Magnetic moments of Eu2Fe17C3 (R-3m)

The starting structure is that of Er2Fe17C3 (R-3m), with Er replaced by Eu.

Method
VASP relaxed the atoms and the lattice in PBE+U, with PBE PAW potentials (C, Fe_pv, Eu), a 520 eV cutoff, Gaussian smearing of 0.1 eV, U = 6 eV on Eu f and 4×4×4 k-points along the computed cell's own vectors. The spins are collinear and spin–orbit coupling is left out, so no moment has an orbital part. An atom's moment is the part within a sphere round it, so the atoms' moments needn't add up to the cell's. In a test, such moments on V to Ni lay typically 0.2 to 0.4 μB from measured ordered moments.

Computing times, on virtual CPUs of a shared server
Method | k-points | Work | Runs | Total CPU time
PBE+U (VASP) | 4×4×4 | 1 cell of 22 atoms, relaxed | 3 | 17 h
A total includes any relaxation, mostly from another method's geometry, and further runs for band edges, spin states, other properties or references, whose cells and meshes can differ.

The PBE+U formation energy is against the pure elements, each relaxed by the same method, and has no fitted corrections. In a test on known compounds, such values lay typically 0.05 eV per atom from measured enthalpies, and over 0.18 in one case of ten.

Structure
The crystal is trigonal (R-3m). Its 22-atom cell in extended XYZ format, in Å:
22
Lattice="4.3739 2.5252 4.1381 -4.3739 2.5252 4.1381 0 -5.0505 4.1381" pbc="T T T"
C 2.187 -1.263 4.138
C 0 2.525 4.138
C -2.187 -1.263 4.138
Fe -2.187 1.263 2.069
Fe 0 -2.525 2.069
Fe 2.187 1.263 2.069
Fe 1.248 -2.889 4.138
Fe 1.878 2.525 4.138
Fe -3.126 0.363 4.138
Fe -1.878 2.525 4.138
Fe -1.248 -2.889 4.138
Fe 3.126 0.363 4.138
Fe 2.283 1.318 6.381
Fe -2.283 1.318 6.381
Fe 0 -2.636 6.381
Fe -2.283 -1.318 6.033
Fe 2.283 -1.318 6.033
Fe 0 2.636 6.033
Fe 0 0 11.232
Fe 0 0 1.182
Eu 0 0 8.077
Eu 0 0 4.337

Spin moments in μB, in the same order of atoms:
PBE+U: −0.16 −0.16 −0.16 2.46 2.46 2.46 1.85 1.85 1.85 1.85 1.85 1.85 2.17 2.17 2.17 2.17 2.17 2.17 2.67 2.67 −6.69 −6.69

Results
Net spin moment of the 22-atom cell: PBE+U gives 21.07 μB
Formation energy: PBE+U gives 0.051 eV/atom
Volume: PBE+U gives 12.47 Å³ per atom

In PBE+U the state given has antiparallel spins that don't cancel, and no gap or one of under 0.1 eV. Its spins started with sizes of 3 μB on Fe and 7 μB on Eu. The crystal was relaxed from a start with the spin of Eu opposed to those of the 3d metals. No other order was tried, so the true one is left open. The relaxation kept the symmetry of the atoms and their starting spins. Any distortions of under 0.02 Å were then averaged out.

As the formation energy is positive, the crystal is unstable against its elements in this method.